Computed properties of MgFeO2 (Pmmm)

This crystal was modelled from CdFeO2 (P4/mmm; itself made from FeO by substitution) by replacing Cd by Mg.

How was it computed?
The geometry is from PBE (VASP, 520 eV cutoff) under symmetry constraints. Values from the machine-learned potential PET-OMat-S follow a separate relaxation.

Computing times, on virtual CPUs of a shared server
Method | k-points | One run
PBE (VASP) | 11×7×7 | 2.3 min on 2 CPUs
PET-OMat-S | n/a | under 1 s on 1 CPU
One run is the wall time to compute the 8-atom cell from scratch, at fixed geometry with those k-points, plus any analysis of its bands, orbitals and charges, which differs between methods.

The density of states is a broadened average over interpolated bands, and can be 20% or more from the value at the Fermi level itself. The orbitals' densities at the program's own Fermi level add up to more than the PBE density of states. Two such values in three are over 10% too low, and some by half. PBE often misses the gap of magnetic compounds like this one. Bulk MgFeO2 was computed with one antiparallel order, which can lower its symmetry. At its relaxed geometry under PBE, the parallel order ends about 35 meV per magnetic atom higher, and no other order was tried. A review of the runs doubts the volume per atom from PET-OMat-S, as this method may have relaxed the cell to another structure than the given one.

Where are the atoms?
The crystal is orthorhombic (Pmmm). Its 8-atom cell in POSCAR format:
MgFeO2
1.0
-2.9752 0 0
0 -3.0907 -4.2736
0 -3.0907 4.2736
O Fe Mg
4 2 2
Direct
0 0.75 0.25
0.5 0.75 0.75
0 0.25 0.75
0.5 0.25 0.25
0.5 0.5 0
0.5 0 0.5
0 0 0
0 0.5 0.5

What is known of its stability?
At 0 K, PET-OMat-S finds it unstable, with imaginary vibration at the zone centre (down to 193i cm⁻¹).

What does the calculation predict?
Method | Formation energy (eV/atom) | Volume per atom (Å³) | Density of states within 0.4 eV of E_F (states/eV per atom)
PBE | −1.768 | 9.82 | 0.62
PET-OMat-S | n/a | 10.15 | n/a

It has no band gap in PBE, and the states at the Fermi level are mainly Fe d.